Relaxed structures: Ni4Ag3In3

Biaxial strain was applied to Ni4Ag3In3 in the (100) plane. Positive strain is tensile. Indices refer to the conventional cell of the ordered crystal (P2/m). On the hexagonal axes of the simpler crystal in which Ag and In aren't told apart, (100) is of the type {0001}. The atoms and the rest of the lattice relaxed, so that the only stress is the imposed one.

Ni4Ag3In3 (P2/m), +0.75% biaxial strain in the (100) plane, relaxed in PBE (VASP):
{"group": "P2/m", "cell": {"a": 5.276, "b": 4.43, "c": 7.496, "beta": 90.26}, "sites": [["Ag", "1a", 0, 0, 0], ["Ag", "2n", 0.3445, 0.5, 0.8396], ["In", "1f", 0, 0.5, 0.5], ["In", "2m", 0.3737, 0, 0.3056], ["Ni", "2m", 0.1265, 0, 0.6588], ["Ni", "2n", 0.1451, 0.5, 0.1687]]}

Ni4Ag3In3 (P2/m), +1.5% biaxial strain in the (100) plane, relaxed in PBE (VASP):
{"group": "P2/m", "cell": {"a": 5.25, "b": 4.463, "c": 7.551, "beta": 90.32}, "sites": [["Ag", "1a", 0, 0, 0], ["Ag", "2n", 0.3439, 0.5, 0.8403], ["In", "1f", 0, 0.5, 0.5], ["In", "2m", 0.3757, 0, 0.3041], ["Ni", "2m", 0.1236, 0, 0.6587], ["Ni", "2n", 0.1457, 0.5, 0.1693]]}

Ni4Ag3In3 (P2/m), +2.25% biaxial strain in the (100) plane, relaxed in PBE (VASP):
{"group": "P2/m", "cell": {"a": 5.226, "b": 4.496, "c": 7.607, "beta": 90.41}, "sites": [["Ag", "1a", 0, 0, 0], ["Ag", "2n", 0.3429, 0.5, 0.8412], ["In", "1f", 0, 0.5, 0.5], ["In", "2m", 0.3784, 0, 0.3021], ["Ni", "2m", 0.1202, 0, 0.6586], ["Ni", "2n", 0.1466, 0.5, 0.1702]]}

Ni4Ag3In3 (P2/m), +2.25% biaxial strain in the (100) plane, other dimensions held, relaxed in PBE (VASP):
{"group": "P2/m", "cell": {"a": 5.304, "b": 4.496, "c": 7.607, "beta": 90.23}, "sites": [["Ag", "1a", 0, 0, 0], ["Ag", "2n", 0.3424, 0.5, 0.841], ["In", "1f", 0, 0.5, 0.5], ["In", "2m", 0.3773, 0, 0.3023], ["Ni", "2m", 0.1206, 0, 0.659], ["Ni", "2n", 0.1459, 0.5, 0.1702]]}
